Relaxed structures: MgTaNbO6

Biaxial strain was applied to MgTaNbO6 in the (100) plane. Positive strain is tensile. The atoms and the rest of the lattice relaxed, so that the only stress is the imposed one.

MgTaNbO6 (P-421m), -3% biaxial strain in the (100) plane, relaxed in PBEsol:
{"group": "P2_12_12", "cell": {"a": 4.585, "b": 4.887, "c": 8.89}, "sites": [["Mg", "2b", 0, 0.5, 0.75], ["Nb", "2b", 0, 0.5, 0.0801], ["O", "4c", 0.209, 0.3262, 0.2497], ["O", "4c", 0.2176, 0.3095, 0.5768], ["O", "4c", 0.2181, 0.3111, 0.9237], ["Ta", "2b", 0, 0.5, 0.4186]]}

MgTaNbO6 (P-421m), -1.5% biaxial strain in the (100) plane, relaxed in PBEsol:
{"group": "P2_12_12", "cell": {"a": 4.656, "b": 4.808, "c": 9.028}, "sites": [["Mg", "2b", 0, 0.5, 0.75], ["Nb", "2b", 0, 0.5, 0.0809], ["O", "4c", 0.1988, 0.3182, 0.2498], ["O", "4c", 0.2096, 0.3034, 0.5756], ["O", "4c", 0.2099, 0.3044, 0.9249], ["Ta", "2b", 0, 0.5, 0.418]]}

MgTaNbO6 (P-421m), +1.5% biaxial strain in the (100) plane, relaxed in PBEsol:
{"group": "P2_12_12", "cell": {"a": 4.647, "b": 4.798, "c": 9.303}, "sites": [["Mg", "2b", 0, 0.5, 0.7499], ["Nb", "2b", 0, 0.5, 0.0825], ["O", "4c", 0.1952, 0.6823, 0.2501], ["O", "4c", 0.2072, 0.6981, 0.5731], ["O", "4c", 0.2073, 0.6977, 0.9275], ["Ta", "2b", 0, 0.5, 0.4169]]}

MgTaNbO6 (P-421m), +3% biaxial strain in the (100) plane, relaxed in PBEsol:
{"group": "P2_12_12", "cell": {"a": 4.572, "b": 4.869, "c": 9.44}, "sites": [["Mg", "2b", 0, 0.5, 0.7499], ["Nb", "2b", 0, 0.5, 0.0833], ["O", "4c", 0.1991, 0.6773, 0.2503], ["O", "4c", 0.2103, 0.6955, 0.5717], ["O", "4c", 0.2109, 0.6952, 0.9289], ["Ta", "2b", 0, 0.5, 0.4164]]}

MgTaNbO6 (P-421m), +3% biaxial strain in the (100) plane, other dimensions held, relaxed in PBEsol:
{"group": "P2_12_12", "cell": {"a": 4.727, "b": 4.869, "c": 9.44}, "sites": [["Mg", "2b", 0, 0.5, 0.7497], ["Nb", "2b", 0, 0.5, 0.082], ["O", "4c", 0.19, 0.6806, 0.2502], ["O", "4c", 0.2067, 0.7001, 0.9307], ["O", "4c", 0.2068, 0.701, 0.57], ["Ta", "2b", 0, 0.5, 0.4172]]}
